Relaxed structures: PtAl2

Hydrostatic pressure was applied to PtAl2. The atoms and the lattice relaxed at each pressure.

PtAl2 (Fm-3m), relaxed in AM05 (SIESTA):
{"group": "Fm-3m", "cell": {"a": 5.908}, "sites": [["Al", "8c", 0.25, 0.25, 0.25], ["Pt", "4a", 0, 0, 0]]}

PtAl2 (Fm-3m), at 1.5 GPa, relaxed in PBEsol (our DFT code):
{"group": "Fm-3m", "cell": {"a": 5.876}, "sites": [["Al", "8c", 0.25, 0.25, 0.25], ["Pt", "4a", 0, 0, 0]]}

PtAl2 (Fm-3m), at 1.5 GPa, relaxed in LDA (GPAW):
{"group": "Fm-3m", "cell": {"a": 5.839}, "sites": [["Al", "8c", 0.25, 0.25, 0.25], ["Pt", "4a", 0, 0, 0]]}

PtAl2 (Fm-3m), at 1.5 GPa, relaxed in r2SCAN (our DFT code):
{"group": "Fm-3m", "cell": {"a": 5.887}, "sites": [["Al", "8c", 0.25, 0.25, 0.25], ["Pt", "4a", 0, 0, 0]]}

PtAl2 (Fm-3m), at 1.5 GPa, relaxed in AM05 (SIESTA):
{"group": "Fm-3m", "cell": {"a": 5.887}, "sites": [["Al", "8c", 0.25, 0.25, 0.25], ["Pt", "4a", 0, 0, 0]]}

PtAl2 (Fm-3m), at 3 GPa, relaxed in PBEsol (our DFT code):
{"group": "Fm-3m", "cell": {"a": 5.856}, "sites": [["Al", "8c", 0.25, 0.25, 0.25], ["Pt", "4a", 0, 0, 0]]}

PtAl2 (Fm-3m), at 3 GPa, relaxed in LDA (GPAW):
{"group": "Fm-3m", "cell": {"a": 5.821}, "sites": [["Al", "8c", 0.25, 0.25, 0.25], ["Pt", "4a", 0, 0, 0]]}

PtAl2 (Fm-3m), at 3 GPa, relaxed in r2SCAN (our DFT code):
{"group": "Fm-3m", "cell": {"a": 5.867}, "sites": [["Al", "8c", 0.25, 0.25, 0.25], ["Pt", "4a", 0, 0, 0]]}

PtAl2 (Fm-3m), at 3 GPa, relaxed in AM05 (SIESTA):
{"group": "Fm-3m", "cell": {"a": 5.868}, "sites": [["Al", "8c", 0.25, 0.25, 0.25], ["Pt", "4a", 0, 0, 0]]}

PtAl2 (Fm-3m), at 4.5 GPa, relaxed in PBEsol (our DFT code):
{"group": "Fm-3m", "cell": {"a": 5.837}, "sites": [["Al", "8c", 0.25, 0.25, 0.25], ["Pt", "4a", 0, 0, 0]]}

PtAl2 (Fm-3m), at 4.5 GPa, relaxed in LDA (GPAW):
{"group": "Fm-3m", "cell": {"a": 5.803}, "sites": [["Al", "8c", 0.25, 0.25, 0.25], ["Pt", "4a", 0, 0, 0]]}

PtAl2 (Fm-3m), at 4.5 GPa, relaxed in r2SCAN (our DFT code):
{"group": "Fm-3m", "cell": {"a": 5.849}, "sites": [["Al", "8c", 0.25, 0.25, 0.25], ["Pt", "4a", 0, 0, 0]]}

PtAl2 (Fm-3m), at 4.5 GPa, relaxed in AM05 (SIESTA):
{"group": "Fm-3m", "cell": {"a": 5.849}, "sites": [["Al", "8c", 0.25, 0.25, 0.25], ["Pt", "4a", 0, 0, 0]]}
